Relaxed structures from a DFT study of Zn on Zr's site in ZrO2 (P42/nmc)

They can include metastable forms and reference structures, such as a clean host or a free molecule. Learned potentials proposed many of the starting structures, and made any amorphous part.

A periodic cell (40 O, 1 Zn and 19 Zr atoms, charge +1, net moment 1 μB), relaxed in HSE06:
60
Lattice="3.6008 7.2017 -5.2272 3.6008 7.2017 5.2272 7.2017 -3.6008 -5.2272" pbc="T T T"
O 10.005 2.906 -8.066
O 10.025 6.042 -8.084
O 8.022 4.522 -7.623
Zr 6.21 4.437 -6.629
Zr 9.683 4.579 -6.457
O 6.178 6.261 -5.722
O 6.5 2.727 -5.612
O 13.621 9.84 -5.49
O 9.841 2.733 -5.418
O 9.915 6.401 -5.446
O 4.565 4.362 -5.064
O 8.121 0.94 -5.01
O 8.138 4.596 -4.964
O 7.991 8.105 -4.958
O 11.718 8.203 -5.007
O 4.653 8.1 -4.734
Zr 4.526 6.154 -4.076
Zr 8.122 -0.794 -3.979
Zr 8.012 2.757 -3.969
Zr 8.07 9.909 -3.956
Zr 4.381 2.647 -3.92
Zr 11.72 6.472 -3.949
Zr 11.787 9.978 -3.869
Zr 8.126 6.367 -3.834
O 6.247 6.167 -2.989
O 9.887 9.916 -2.963
O 6.234 2.751 -2.918
O 9.957 6.295 -2.86
O 6.256 9.939 -2.887
O 2.639 2.557 -2.838
O 9.762 2.662 -2.827
O 4.388 4.466 -2.455
O 8.002 0.877 -2.388
O 8.081 4.52 -2.354
O 8.143 8.087 -2.379
O 11.772 8.149 -2.422
O 8.023 11.727 -2.434
O 4.485 0.743 -2.336
Zr 6.208 4.496 -1.438
Zr 2.667 0.954 -1.267
Zr 6.253 0.952 -1.304
Zr 9.848 4.444 -1.312
Zr 2.701 4.593 -1.267
Zr 9.908 8.092 -1.324
Zn 6.549 8.266 -1.3
Zr 6.206 11.633 -1.334
O 4.582 8.035 -1.083
O 6.601 6.336 -0.373
O 6.19 2.728 -0.333
O 2.709 2.777 -0.275
O 9.999 6.262 -0.289
O 6.271 9.926 -0.158
O 8.246 4.44 0.241
O 4.513 4.579 0.162
O 4.429 8.109 0.335
O 8.42 8.139 0.327
Zr 8.228 6.284 1.238
Zr 4.314 6.234 1.384
O 6.29 6.202 1.884
O 4.475 7.897 2.941

A periodic cell (40 O, 1 Zn and 19 Zr atoms), relaxed in HSE06:
60
Lattice="3.6008 7.2017 -5.2272 3.6008 7.2017 5.2272 7.2017 -3.6008 -5.2272" pbc="T T T"
O 9.976 2.912 -8.135
O 7.985 4.476 -7.641
Zr 6.227 4.492 -6.557
Zr 9.67 4.547 -6.494
O 6.345 2.715 -5.577
O 9.835 2.697 -5.514
O 6.261 6.277 -5.536
O 9.827 6.386 -5.534
O 13.564 9.846 -5.547
O 8.073 0.949 -5.034
O 4.522 4.42 -5.034
O 8.115 4.541 -4.994
O 8.024 8.145 -4.988
O 11.725 8.136 -5.013
Zr 8.081 -0.799 -4.032
Zr 4.498 2.639 -3.955
Zr 8.099 2.723 -3.96
Zr 4.516 6.172 -4.011
Zr 8.093 6.374 -3.903
Zr 11.772 6.423 -3.906
Zr 8.032 9.873 -3.898
Zr 11.729 9.953 -3.944
O 9.887 9.854 -2.958
O 6.369 -1.158 -2.929
O 2.728 2.643 -2.866
O 6.29 2.732 -2.941
O 9.885 2.717 -2.931
O 6.259 6.207 -2.94
O 9.931 6.382 -2.949
O 6.229 9.999 -2.927
O 4.524 0.83 -2.357
O 8.036 0.908 -2.402
O 4.456 4.519 -2.392
O 8.117 4.542 -2.371
O 8.104 8.098 -2.402
O 11.783 8.141 -2.433
O 8.07 11.701 -2.399
Zr 6.284 4.603 -1.354
Zr 9.9 8.095 -1.378
Zr 2.7 0.895 -1.309
Zr 6.295 0.979 -1.305
Zr 9.89 4.444 -1.331
Zr 2.72 4.528 -1.294
Zr 6.237 11.572 -1.333
Zn 6.587 8.067 -1.167
O 4.563 8.087 -1.132
O 10.028 6.27 -0.37
O 2.644 2.727 -0.306
O 6.333 2.751 -0.321
O 6.354 6.26 -0.176
O 6.304 9.888 -0.186
O 4.464 4.485 0.233
O 8.204 4.498 0.229
O 4.364 8.109 0.298
O 8.324 8.058 0.301
O 0.989 0.879 0.474
Zr 4.512 6.191 1.326
Zr 8.09 6.27 1.292
O 6.284 6.31 2.351
O 4.498 8.101 2.894

A periodic cell (40 O, 1 Zn and 19 Zr atoms, charge -1, net moment 1 μB), relaxed in HSE06:
60
Lattice="3.6008 7.2017 -5.2272 3.6008 7.2017 5.2272 7.2017 -3.6008 -5.2272" pbc="T T T"
O 9.911 2.77 -8.126
O 8.067 4.496 -7.576
Zr 6.294 4.504 -6.554
Zr 9.843 4.54 -6.473
O 6.333 2.733 -5.558
O 9.838 2.677 -5.531
O 6.27 6.292 -5.536
O 9.843 6.39 -5.527
O 13.537 9.881 -5.517
O 8.06 0.942 -4.986
O 4.465 4.444 -4.988
O 8.153 4.538 -4.956
O 8.028 8.144 -4.968
O 11.734 8.106 -4.98
O 4.583 8.086 -4.636
Zr 11.716 6.313 -3.953
Zr 8.109 -0.793 -3.946
Zr 4.491 2.655 -3.948
Zr 8.103 2.741 -3.928
Zr 4.512 6.183 -3.918
Zr 8.1 6.361 -3.907
Zr 8.089 9.923 -3.917
Zr 11.72 9.903 -3.934
O 6.31 6.047 -2.977
O 6.303 10.135 -2.973
O 6.336 -1.021 -2.9
O 2.693 2.634 -2.917
O 6.283 2.717 -2.93
O 9.904 2.681 -2.926
O 9.903 6.327 -2.917
O 9.898 9.882 -2.928
O 8.062 0.919 -2.361
O 4.443 4.486 -2.35
O 8.076 8.093 -2.381
O 11.712 8.115 -2.383
O 4.518 0.882 -2.338
O 8.127 4.45 -2.323
O 8.135 11.736 -2.349
O 4.609 8.057 -2.064
Zr 2.726 0.903 -1.302
Zr 6.306 0.971 -1.318
Zr 2.659 4.522 -1.324
Zr 9.872 4.451 -1.309
Zr 6.283 4.595 -1.322
Zr 9.859 8.087 -1.34
Zr 6.305 11.606 -1.324
Zn 6.471 8.092 -1.208
O 2.638 2.726 -0.32
O 6.31 2.721 -0.298
O 6.311 6.341 -0.264
O 9.989 6.254 -0.322
O 6.291 9.842 -0.273
O 4.516 4.52 0.255
O 8.111 4.501 0.268
O 8.334 8.072 0.321
O 4.253 8.11 0.354
Zr 4.519 6.303 1.297
Zr 8.121 6.284 1.297
O 6.321 6.34 2.312
O 4.499 8.07 3.001

A periodic cell (40 O, 1 Zn and 19 Zr atoms, charge -2), relaxed in HSE06:
60
Lattice="3.6008 7.2017 -5.2272 3.6008 7.2017 5.2272 7.2017 -3.6008 -5.2272" pbc="T T T"
O 9.901 2.711 -8.138
O 8.12 4.493 -7.549
Zr 6.351 4.507 -6.526
Zr 9.997 4.518 -6.548
O 9.862 6.35 -5.556
O 6.348 2.721 -5.548
O 9.876 2.681 -5.546
O 6.323 6.31 -5.531
O 13.494 9.878 -5.516
O 8.112 0.893 -4.917
O 4.487 4.492 -4.929
O 8.111 4.511 -4.916
O 8.084 8.132 -4.946
O 11.711 8.094 -4.93
Zr 8.107 -0.926 -3.926
Zr 4.481 2.69 -3.94
Zr 8.1 2.702 -3.911
Zr 4.513 6.298 -3.893
Zr 8.09 6.326 -3.924
Zr 11.704 6.291 -3.933
Zr 8.088 9.913 -3.891
Zr 11.702 9.905 -3.928
O 6.305 6.055 -2.979
O 6.294 10.143 -2.977
O 6.313 -0.932 -2.922
O 2.689 2.668 -2.903
O 6.28 2.709 -2.923
O 9.923 2.686 -2.923
O 9.885 6.327 -2.923
O 9.904 9.879 -2.912
O 4.561 8.092 -2.352
O 8.04 8.106 -2.352
O 4.496 0.896 -2.319
O 8.077 0.955 -2.293
O 8.129 4.443 -2.289
O 4.453 4.479 -2.295
O 11.687 8.098 -2.326
O 8.152 11.713 -2.296
Zr 2.696 0.9 -1.313
Zr 6.297 0.959 -1.311
Zr 9.91 4.449 -1.309
Zr 2.648 4.5 -1.298
Zr 6.288 4.598 -1.303
Zn 6.3 8.104 -1.311
Zr 9.807 8.09 -1.326
Zr 6.316 11.612 -1.305
O 2.694 2.692 -0.303
O 6.323 2.727 -0.291
O 9.955 6.26 -0.33
O 6.308 6.361 -0.272
O 6.306 9.848 -0.27
O 0.926 0.874 0.284
O 4.528 4.513 0.298
O 8.107 4.51 0.3
O 4.264 8.112 0.354
O 8.347 8.098 0.354
Zr 4.518 6.32 1.288
Zr 8.097 6.318 1.286
O 6.316 6.324 2.322
O 4.505 8.098 2.909

A periodic cell (40 O, 1 Zn and 19 Zr atoms, charge -1, net moment 1 μB), relaxed in HSE06:
60
Lattice="3.6008 7.2017 -5.2272 3.6008 7.2017 5.2272 7.2017 -3.6008 -5.2272" pbc="T T T"
O 9.894 2.739 -8.099
O 8.134 4.549 -7.553
Zr 6.363 4.459 -6.531
Zr 10.015 4.502 -6.515
O 6.343 6.295 -5.627
O 6.336 2.711 -5.512
O 9.892 2.657 -5.496
O 9.856 6.335 -5.493
O 13.469 9.921 -5.467
O 8.092 0.88 -4.905
O 4.473 4.505 -4.929
O 8.116 4.492 -4.916
O 8.063 8.121 -4.932
O 11.718 8.1 -4.908
Zr 8.171 -0.923 -3.906
Zr 4.448 2.693 -3.944
Zr 8.079 2.694 -3.903
Zr 4.49 6.307 -3.879
Zr 8.109 6.315 -3.92
Zr 11.694 6.292 -3.92
Zr 8.126 9.908 -3.905
Zr 11.701 9.927 -3.923
O 6.299 6.037 -2.978
O 2.674 2.629 -2.876
O 6.266 2.743 -2.886
O 9.885 2.669 -2.87
O 9.888 6.305 -2.867
O 9.914 9.919 -2.879
O 6.34 10.152 -2.942
O 6.39 -0.933 -2.844
O 8.074 8.11 -2.36
O 4.529 0.855 -2.311
O 8.085 0.954 -2.279
O 4.421 4.448 -2.316
O 8.13 4.425 -2.308
O 4.577 8.084 -2.341
O 11.686 8.099 -2.31
O 8.164 11.793 -2.293
Zr 6.278 4.436 -1.368
Zn 6.327 8.261 -1.384
Zr 2.712 0.916 -1.324
Zr 6.316 0.894 -1.282
Zr 2.644 4.492 -1.291
Zr 9.902 4.465 -1.305
Zr 9.812 8.07 -1.296
Zr 6.33 11.664 -1.277
O 6.222 6.412 -0.549
O 2.697 2.698 -0.278
O 6.32 2.665 -0.265
O 9.92 6.238 -0.258
O 6.309 9.885 -0.236
O 0.96 0.876 0.298
O 4.585 4.5 0.283
O 7.988 4.539 0.283
O 4.25 8.117 0.366
O 8.326 8.094 0.35
Zr 4.415 6.297 1.294
Zr 8.252 6.311 1.332
O 6.327 6.396 2.004
O 4.49 8.051 2.927

A periodic cell (40 O, 1 Zn and 19 Zr atoms, charge +4), relaxed in DD-RSH-CAM:
60
Lattice="3.6008 7.2017 -5.2272 3.6008 7.2017 5.2272 7.2017 -3.6008 -5.2272" pbc="T T T"
O 9.823 2.732 -8.113
O 7.975 4.533 -7.655
Zr 9.761 4.481 -6.647
Zr 6.219 4.503 -6.51
O 10.25 2.841 -5.515
O 6.053 6.28 -5.535
O 13.539 10.004 -5.545
O 6.159 2.683 -5.386
O 9.996 6.194 -5.364
O 8.08 4.469 -5.059
O 8.219 1.018 -5.029
O 8.074 8.009 -5.016
O 11.962 7.987 -5.009
Zr 4.339 6.364 -4.05
Zr 11.67 9.825 -3.972
Zr 8.177 -0.758 -3.892
Zr 8.11 2.745 -3.87
Zr 8.233 6.253 -3.93
Zr 8.031 9.807 -3.924
Zr 4.629 2.908 -3.716
Zr 11.679 6.446 -3.668
O 6.283 6.312 -3.043
O 9.922 2.638 -2.921
O 9.857 9.805 -2.86
O 6.343 -1.018 -2.812
O 2.763 2.829 -2.812
O 6.39 2.806 -2.785
O 6.307 10.03 -2.806
O 9.896 6.408 -2.75
O 8.166 11.777 -2.478
O 4.601 0.93 -2.39
O 8.049 0.923 -2.406
O 4.585 4.59 -2.4
O 8.143 4.602 -2.391
O 4.501 8.003 -2.413
O 8.074 8.059 -2.4
O 11.719 8.134 -2.357
Zn 6.29 7.771 -1.882
Zr 6.318 11.908 -1.475
Zr 2.712 0.886 -1.358
Zr 9.943 8.214 -1.351
Zr 6.315 0.781 -1.283
Zr 2.8 4.517 -1.266
Zr 6.39 4.41 -1.22
Zr 9.897 4.697 -1.204
O 6.403 2.573 -0.225
O 2.691 2.679 -0.218
O 6.316 6.151 -0.18
O 9.62 6.561 -0.166
O 6.302 8.749 -0.18
O 4.512 4.371 0.19
O 8.133 4.448 0.244
O 7.827 11.599 0.159
O 0.73 1.061 0.298
O 7.454 8.368 0.449
O 5.189 8.332 0.492
Zr 4.62 6.146 1.223
Zr 8.009 6.209 1.308
O 6.297 6.429 2.399
O 4.46 8.267 2.922

A periodic cell (40 O, 1 Zn and 19 Zr atoms, charge +3, net moment 1 μB), relaxed in DD-RSH-CAM:
60
Lattice="3.6008 7.2017 -5.2272 3.6008 7.2017 5.2272 7.2017 -3.6008 -5.2272" pbc="T T T"
O 9.825 2.719 -8.134
O 8.028 4.567 -7.629
Zr 9.883 4.476 -6.731
Zr 6.267 4.515 -6.513
O 6.033 6.324 -5.585
O 13.518 10.032 -5.559
O 10.244 2.841 -5.535
O 6.148 2.675 -5.422
O 10.015 6.17 -5.39
O 8.261 0.988 -4.977
O 8.038 4.47 -5.027
O 8.115 7.986 -5.024
O 11.983 7.991 -4.984
Zr 4.317 6.439 -4.085
Zr 8.269 6.234 -3.969
Zr 11.664 9.82 -3.972
Zr 8.116 2.73 -3.882
Zr 8.016 9.767 -3.9
Zr 8.191 -0.78 -3.836
Zr 4.616 2.925 -3.72
Zr 11.697 6.439 -3.676
O 6.287 6.134 -3.096
O 9.931 2.617 -2.948
O 9.863 9.857 -2.873
O 6.323 -0.944 -2.836
O 2.748 2.831 -2.788
O 6.387 2.809 -2.81
O 9.902 6.397 -2.775
O 6.319 10.11 -2.804
O 4.528 7.981 -2.461
O 4.58 0.945 -2.376
O 8.047 0.946 -2.367
O 8.152 4.573 -2.366
O 8.027 8.048 -2.44
O 8.184 11.812 -2.424
O 4.58 4.547 -2.328
O 11.691 8.141 -2.329
Zn 6.271 7.603 -1.709
Zr 6.33 11.912 -1.471
Zr 2.703 0.898 -1.387
Zr 9.846 8.221 -1.417
Zr 6.293 0.76 -1.298
Zr 6.386 4.366 -1.204
Zr 2.781 4.5 -1.233
Zr 9.888 4.727 -1.213
O 6.308 6.17 -0.252
O 6.423 2.548 -0.233
O 2.724 2.65 -0.2
O 9.574 6.58 -0.207
O 6.299 8.824 -0.137
O 4.532 4.366 0.244
O 7.817 11.637 0.202
O 0.694 1.1 0.266
O 8.107 4.462 0.274
O 5.162 8.343 0.507
O 7.475 8.401 0.476
Zr 4.607 6.15 1.23
Zr 8.035 6.247 1.313
O 6.306 6.429 2.347
O 4.447 8.252 2.917

A periodic cell (40 O, 1 Zn and 19 Zr atoms, charge +2, net moment 2 μB), relaxed in DD-RSH-CAM:
60
Lattice="3.6008 7.2017 -5.2272 3.6008 7.2017 5.2272 7.2017 -3.6008 -5.2272" pbc="T T T"
O 9.807 2.679 -8.127
O 8.033 4.454 -7.627
Zr 9.858 4.485 -6.703
Zr 6.308 4.463 -6.544
O 6.118 6.221 -5.564
O 10.245 2.821 -5.54
O 13.568 10.022 -5.525
O 6.331 2.737 -5.433
O 9.978 6.244 -5.448
O 8.15 4.471 -5.023
O 8.11 8.003 -5.025
O 8.381 0.981 -4.875
O 11.886 8.121 -4.916
Zr 8.26 6.237 -3.988
Zr 4.322 6.331 -4.003
Zr 8.158 -0.846 -3.883
Zr 8.115 2.728 -3.878
Zr 7.994 9.767 -3.933
Zr 11.604 9.955 -3.935
Zr 4.622 2.737 -3.81
Zr 11.7 6.586 -3.639
O 6.309 6.156 -3.041
O 6.291 -0.913 -2.862
O 9.949 2.65 -2.904
O 2.764 2.84 -2.87
O 9.809 9.819 -2.854
O 6.361 2.764 -2.822
O 9.867 6.399 -2.794
O 6.319 10.102 -2.821
O 7.974 8.015 -2.472
O 4.53 0.957 -2.353
O 8.165 4.531 -2.363
O 4.597 4.593 -2.394
O 4.481 7.992 -2.428
O 8.19 11.827 -2.427
O 8.057 0.945 -2.312
O 11.662 8.11 -2.216
Zn 6.273 7.757 -1.575
Zr 6.332 11.91 -1.461
Zr 2.664 0.846 -1.318
Zr 6.288 0.829 -1.296
Zr 2.767 4.515 -1.259
Zr 9.947 4.645 -1.255
Zr 9.688 8.171 -1.322
Zr 6.372 4.445 -1.241
O 6.238 6.249 -0.269
O 2.744 2.648 -0.245
O 6.389 2.631 -0.234
O 9.919 6.423 -0.225
O 5.603 9.064 -0.135
O 4.525 4.369 0.227
O 7.764 11.516 0.166
O 0.897 0.966 0.278
O 8.096 4.552 0.263
O 8.158 8.216 0.272
O 4.754 8.329 0.498
Zr 4.594 6.099 1.246
Zr 8.092 6.426 1.25
O 6.339 6.443 2.301
O 4.489 8.242 2.933

A periodic cell (40 O, 1 Zn and 19 Zr atoms, charge +1, net moment 1 μB), relaxed in DD-RSH-CAM:
60
Lattice="3.6008 7.2017 -5.2272 3.6008 7.2017 5.2272 7.2017 -3.6008 -5.2272" pbc="T T T"
O 10.009 2.901 -8.059
O 10.011 6.055 -8.078
O 8.029 4.515 -7.601
Zr 6.205 4.444 -6.635
Zr 9.68 4.574 -6.445
O 6.166 6.261 -5.727
O 6.518 2.721 -5.633
O 13.623 9.834 -5.492
O 9.841 2.738 -5.411
O 9.91 6.396 -5.439
O 4.58 4.359 -5.065
O 8.13 0.935 -4.991
O 8.14 4.597 -4.954
O 7.984 8.096 -4.952
O 11.698 8.212 -4.993
O 4.659 8.103 -4.715
Zr 4.527 6.15 -4.089
Zr 8.118 -0.798 -3.969
Zr 8.017 2.762 -3.979
Zr 8.081 9.919 -3.982
Zr 4.361 2.649 -3.926
Zr 11.719 6.478 -3.95
Zr 11.794 9.98 -3.851
Zr 8.132 6.37 -3.827
O 6.248 6.14 -3.015
O 9.889 9.941 -2.989
O 2.622 2.534 -2.853
O 6.228 2.764 -2.942
O 9.959 6.28 -2.858
O 6.26 9.932 -2.892
O 9.754 2.659 -2.825
O 4.364 4.456 -2.463
O 7.998 0.872 -2.374
O 8.168 8.084 -2.387
O 11.772 8.149 -2.405
O 8.013 11.724 -2.435
O 4.482 0.76 -2.331
O 8.078 4.507 -2.34
Zr 6.178 4.457 -1.48
Zr 6.248 0.934 -1.305
Zr 2.667 0.95 -1.265
Zr 9.839 4.447 -1.302
Zr 2.694 4.604 -1.253
Zr 9.908 8.082 -1.315
Zn 6.552 8.308 -1.317
Zr 6.203 11.645 -1.336
O 4.579 8.045 -1.071
O 6.69 6.331 -0.465
O 6.155 2.715 -0.367
O 2.73 2.787 -0.282
O 10.001 6.267 -0.286
O 6.26 9.957 -0.16
O 4.548 4.612 0.154
O 8.26 4.436 0.269
O 4.451 8.106 0.35
O 8.398 8.143 0.33
Zr 8.207 6.281 1.254
Zr 4.319 6.24 1.42
O 6.289 6.204 1.901
O 4.466 7.877 2.971

A periodic cell (40 O, 1 Zn and 19 Zr atoms), relaxed in DD-RSH-CAM:
60
Lattice="3.6008 7.2017 -5.2272 3.6008 7.2017 5.2272 7.2017 -3.6008 -5.2272" pbc="T T T"
O 9.974 2.907 -8.146
O 7.984 4.478 -7.63
Zr 6.223 4.494 -6.558
Zr 9.669 4.549 -6.49
O 6.345 2.712 -5.595
O 13.576 9.844 -5.562
O 9.828 2.695 -5.524
O 6.261 6.279 -5.545
O 9.819 6.391 -5.545
O 8.074 0.95 -5.022
O 4.535 4.418 -5.023
O 8.12 4.546 -4.985
O 8.017 8.148 -4.979
O 11.724 8.136 -5.002
O 4.595 8.077 -4.735
Zr 8.077 -0.802 -4.034
Zr 4.496 2.636 -3.961
Zr 8.098 2.728 -3.966
Zr 4.517 6.166 -4.011
Zr 8.099 6.38 -3.9
Zr 11.778 6.428 -3.902
Zr 8.031 9.874 -3.897
Zr 11.731 9.952 -3.941
O 6.287 2.729 -2.96
O 9.937 6.382 -2.963
O 9.888 9.861 -2.975
O 6.366 -1.154 -2.939
O 2.73 2.639 -2.875
O 9.885 2.719 -2.945
O 6.262 6.206 -2.948
O 6.229 10.002 -2.935
O 8.035 0.909 -2.391
O 4.457 4.519 -2.378
O 8.121 4.543 -2.36
O 8.105 8.1 -2.398
O 11.782 8.134 -2.42
O 8.068 11.707 -2.389
O 4.524 0.831 -2.348
Zr 6.289 4.602 -1.365
Zr 9.899 8.092 -1.383
Zr 2.7 0.897 -1.31
Zr 6.294 0.983 -1.309
Zr 9.888 4.443 -1.332
Zr 2.72 4.526 -1.296
Zr 6.233 11.571 -1.334
Zn 6.586 8.065 -1.156
O 4.56 8.088 -1.103
O 10.038 6.27 -0.381
O 2.636 2.728 -0.314
O 6.331 2.756 -0.34
O 6.358 6.25 -0.184
O 6.308 9.894 -0.194
O 4.452 4.486 0.245
O 8.218 4.493 0.242
O 4.367 8.109 0.31
O 8.309 8.053 0.302
Zr 4.513 6.19 1.33
Zr 8.083 6.263 1.292
O 6.284 6.309 2.342
O 4.497 8.097 2.913

A periodic cell (40 O, 1 Zn and 19 Zr atoms, charge -1, net moment 1 μB), relaxed in DD-RSH-CAM:
60
Lattice="3.6008 7.2017 -5.2272 3.6008 7.2017 5.2272 7.2017 -3.6008 -5.2272" pbc="T T T"
O 9.905 2.751 -8.145
O 8.062 4.506 -7.562
Zr 6.278 4.508 -6.555
Zr 9.814 4.555 -6.462
O 6.335 2.731 -5.58
O 9.827 2.689 -5.547
O 6.274 6.293 -5.542
O 9.832 6.396 -5.539
O 13.548 9.87 -5.535
O 8.059 0.951 -4.986
O 4.489 4.444 -4.983
O 11.725 8.106 -4.977
O 8.017 8.156 -4.963
O 8.155 4.546 -4.941
O 4.591 8.086 -4.606
Zr 8.108 -0.782 -3.965
Zr 4.484 2.65 -3.955
Zr 11.718 6.314 -3.951
Zr 8.106 2.746 -3.936
Zr 4.515 6.18 -3.921
Zr 8.099 6.379 -3.907
Zr 8.081 9.93 -3.917
Zr 11.717 9.898 -3.935
O 6.282 2.704 -2.952
O 6.313 6.05 -2.98
O 9.897 9.892 -2.951
O 6.294 10.117 -2.975
O 6.345 -1.031 -2.912
O 2.692 2.634 -2.92
O 9.902 2.691 -2.941
O 9.904 6.316 -2.932
O 8.064 0.917 -2.359
O 8.097 8.087 -2.384
O 11.71 8.111 -2.379
O 4.517 0.88 -2.334
O 8.12 4.442 -2.312
O 4.445 4.492 -2.344
O 8.124 11.729 -2.343
O 4.601 8.017 -2.003
Zr 2.73 0.906 -1.297
Zr 6.307 0.977 -1.328
Zr 9.867 4.445 -1.31
Zr 2.661 4.534 -1.325
Zr 6.28 4.601 -1.325
Zr 9.869 8.087 -1.343
Zr 6.299 11.599 -1.326
Zn 6.507 8.092 -1.187
O 2.629 2.734 -0.329
O 6.306 2.729 -0.322
O 6.334 6.32 -0.253
O 10.001 6.258 -0.337
O 6.306 9.86 -0.263
O 4.501 4.526 0.264
O 8.141 4.493 0.281
O 8.323 8.066 0.323
O 4.26 8.112 0.374
Zr 4.517 6.309 1.298
Zr 8.109 6.276 1.302
O 6.313 6.337 2.312
O 4.501 8.066 3.023

A periodic cell (40 O, 1 Zn and 19 Zr atoms, charge -2), relaxed in DD-RSH-CAM:
60
Lattice="3.6008 7.2017 -5.2272 3.6008 7.2017 5.2272 7.2017 -3.6008 -5.2272" pbc="T T T"
O 9.899 2.706 -8.151
O 8.117 4.494 -7.538
Zr 9.992 4.521 -6.55
Zr 6.354 4.504 -6.523
O 6.344 2.718 -5.559
O 9.877 2.686 -5.558
O 9.867 6.349 -5.571
O 6.326 6.31 -5.539
O 13.496 9.881 -5.53
O 8.114 0.894 -4.904
O 4.49 4.492 -4.913
O 8.105 4.51 -4.903
O 8.079 8.132 -4.935
O 11.706 8.099 -4.918
Zr 8.107 -0.922 -3.929
Zr 4.483 2.691 -3.935
Zr 8.101 2.701 -3.914
Zr 4.509 6.295 -3.893
Zr 8.096 6.327 -3.93
Zr 11.7 6.297 -3.937
Zr 8.089 9.912 -3.895
Zr 11.701 9.905 -3.926
O 6.306 6.06 -2.98
O 6.296 10.139 -2.977
O 6.317 -0.929 -2.938
O 2.685 2.664 -2.914
O 6.284 2.702 -2.937
O 9.921 2.693 -2.935
O 9.887 6.325 -2.937
O 9.903 9.885 -2.924
O 4.543 8.091 -2.353
O 8.058 8.106 -2.352
O 4.496 0.9 -2.312
O 8.079 0.953 -2.281
O 8.124 4.446 -2.28
O 4.453 4.482 -2.28
O 11.689 8.098 -2.312
O 8.152 11.71 -2.28
Zr 2.703 0.903 -1.312
Zr 6.296 0.957 -1.311
Zr 9.906 4.449 -1.312
Zr 2.648 4.502 -1.296
Zr 6.283 4.593 -1.302
Zn 6.3 8.104 -1.31
Zr 9.812 8.088 -1.326
Zr 6.317 11.613 -1.303
O 2.689 2.693 -0.311
O 6.323 2.726 -0.304
O 6.309 6.342 -0.268
O 9.95 6.258 -0.343
O 6.306 9.864 -0.267
O 0.932 0.873 0.291
O 4.524 4.512 0.315
O 8.111 4.509 0.311
O 4.269 8.112 0.355
O 8.342 8.097 0.355
Zr 4.514 6.316 1.288
Zr 8.101 6.314 1.292
O 6.314 6.33 2.313
O 4.508 8.095 2.916

A periodic cell (40 O, 1 Zn and 19 Zr atoms, charge -1, net moment 1 μB), relaxed in DD-RSH-CAM:
60
Lattice="3.6008 7.2017 -5.2272 3.6008 7.2017 5.2272 7.2017 -3.6008 -5.2272" pbc="T T T"
O 9.896 2.73 -8.105
O 8.138 4.557 -7.542
Zr 6.368 4.455 -6.526
Zr 10.019 4.505 -6.514
O 6.351 6.293 -5.644
O 6.336 2.706 -5.522
O 9.898 2.657 -5.504
O 9.862 6.335 -5.499
O 13.463 9.923 -5.477
O 8.1 0.879 -4.886
O 4.474 4.507 -4.917
O 8.111 4.486 -4.904
O 8.061 8.118 -4.925
O 11.707 8.099 -4.891
Zr 8.174 -0.928 -3.903
Zr 4.445 2.696 -3.944
Zr 8.081 2.694 -3.894
Zr 4.491 6.308 -3.885
Zr 8.103 6.31 -3.928
Zr 11.688 6.289 -3.913
Zr 8.13 9.901 -3.905
Zr 11.704 9.931 -3.924
O 6.296 6.043 -3
O 2.672 2.62 -2.887
O 9.888 2.667 -2.881
O 6.265 2.758 -2.894
O 9.88 6.299 -2.874
O 9.921 9.935 -2.891
O 6.343 10.13 -2.937
O 6.393 -0.919 -2.849
O 8.089 8.117 -2.362
O 4.527 0.857 -2.301
O 8.089 0.955 -2.259
O 4.414 4.442 -2.306
O 8.13 4.421 -2.297
O 4.57 8.087 -2.343
O 11.682 8.091 -2.292
O 8.171 11.796 -2.281
Zr 6.275 4.422 -1.379
Zn 6.334 8.283 -1.397
Zr 2.71 0.917 -1.324
Zr 6.315 0.89 -1.286
Zr 2.639 4.488 -1.286
Zr 9.905 4.462 -1.312
Zr 9.812 8.067 -1.289
Zr 6.337 11.674 -1.282
O 6.199 6.404 -0.588
O 2.694 2.698 -0.284
O 6.312 2.665 -0.276
O 9.917 6.235 -0.263
O 6.312 9.896 -0.239
O 0.964 0.877 0.307
O 4.582 4.494 0.299
O 7.989 4.542 0.294
O 4.255 8.119 0.368
O 8.314 8.095 0.351
Zr 4.421 6.298 1.3
Zr 8.252 6.315 1.342
O 6.33 6.403 1.996
O 4.491 8.049 2.937

A periodic cell (40 O and 20 Zr atoms), relaxed in HSE06:
60
Lattice="3.6008 7.2017 -5.2272 3.6008 7.2017 5.2272 7.2017 -3.6008 -5.2272" pbc="T T T"
O 9.904 2.688 -8.138
O 8.094 4.471 -7.565
Zr 6.299 4.498 -6.538
Zr 9.897 4.499 -6.546
O 6.341 2.693 -5.518
O 9.898 2.698 -5.524
O 6.303 6.296 -5.511
O 9.935 6.296 -5.525
O 13.535 9.896 -5.524
O 8.112 8.085 -4.95
O 8.12 0.882 -4.948
O 4.516 4.483 -4.947
O 8.112 4.507 -4.949
O 11.72 8.107 -4.948
Zr 8.093 -0.908 -3.911
Zr 4.492 2.692 -3.909
Zr 8.083 2.695 -3.947
Zr 4.493 6.289 -3.944
Zr 8.089 6.296 -3.913
Zr 11.69 6.3 -3.942
Zr 8.098 9.903 -3.948
Zr 11.689 9.896 -3.912
O 6.284 -0.926 -2.909
O 2.682 2.669 -2.907
O 6.3 2.679 -2.905
O 9.885 2.661 -2.912
O 6.287 6.281 -2.897
O 9.906 6.286 -2.909
O 6.308 9.893 -2.91
O 9.889 9.88 -2.904
O 4.494 0.892 -2.338
O 8.089 0.86 -2.327
O 4.493 4.469 -2.334
O 8.099 4.488 -2.337
O 4.504 8.103 -2.343
O 8.095 8.068 -2.335
O 11.702 8.1 -2.332
O 8.105 11.694 -2.33
Zr 2.694 0.898 -1.316
Zr 6.286 0.894 -1.313
Zr 2.692 4.498 -1.311
Zr 6.297 4.504 -1.315
Zr 9.89 4.496 -1.312
Zr 6.298 8.101 -1.318
Zr 9.895 8.093 -1.315
Zr 6.29 11.697 -1.317
O 2.737 2.693 -0.296
O 6.293 2.695 -0.289
O 6.335 6.302 -0.288
O 9.902 6.289 -0.295
O 6.303 9.893 -0.293
O 0.916 0.9 0.271
O 4.515 4.508 0.278
O 8.11 4.482 0.275
O 4.504 8.084 0.275
O 8.12 8.104 0.275
Zr 4.484 6.299 1.321
Zr 8.083 6.298 1.285
O 6.303 6.292 2.331
O 4.49 8.062 2.886
